CsKSn4Cl10 (I422)

CsKSn4Cl10 was built from KSn2Cl5 (I4/mcm) by replacing 50% of the K by Cs in an ordered pattern.

How was it computed?
The geometry is from r2SCAN (our DFT code, 500 eV cutoff) under symmetry constraints. Single-point runs followed with the hybrid HSE06 (our DFT code). Values from PBE (our DFT code) follow a separate relaxation.

Computing times, on virtual CPUs of a shared Intel Xeon (Granite Rapids) server
Method | k-points | One run
r2SCAN (our DFT code) | 4×4×4 | 2.1 min on 2 CPUs
r2SCAN (GPAW) | 4×4×4 | not given
PBE (our DFT code) | 4×4×4 | 3.5 min on 1 CPU
SCAN (VASP) | 4×4×4 | not given
HSE06 (our DFT code) | 2×2×2 | 3.7 min on 2 CPUs
One run is the wall time to compute the 16-atom cell from scratch, at fixed geometry with those k-points, plus any analysis of its bands, orbitals and charges, which differs between methods.

A machine-learned potential finds that this structure, once disturbed, distorts and gains at least 7 meV per atom. In r2SCAN, the valence edge lies off the points of symmetry and was only roughly located, which at times puts the hole mass 10% or more off.

Where are the atoms?
data_CsKSn4Cl10
_symmetry_space_group_name_H-M 'I422'
_symmetry_Int_Tables_number 97
_cell_length_a 8.095
_cell_length_b 8.095
_cell_length_c 14.696
_cell_angle_alpha 90
_cell_angle_beta 90
_cell_angle_gamma 90
loop_
_atom_site_label
_atom_site_fract_x
_atom_site_fract_y
_atom_site_fract_z
Cl1 0.3409 0.1792 0.1212
Cl2 0 0 0.2412
Cs1 0 0 0
K1 0 0 0.5
Sn1 0.1791 0.3209 0.25

Sn has 8 Cl at 2.57 to 3.47 Å.

What does the calculation predict?
Property | Method and value
Band gap (eV) | r2SCAN gives 3.31, HSE06 gives 3.87, PBE gives 3.05
Formation energy (eV/atom) | r2SCAN gives −1.460, PBE gives −1.322
Volume per atom (Å³) | r2SCAN gives 30.10, PBE gives 31.50
Harmonic-mean hole mass (m_e) | r2SCAN gives 1.73, PBE gives 1.97
Mean electronic permittivity | PBE gives 3.75

In r2SCAN the gap is indirect; the valence edge is mainly Cl p and Sn s; the conduction edge is mainly Sn p.

What is known of its stability?
At 0 K, PBE finds it unstable, with imaginary vibration at the zone centre (down to 44i cm⁻¹).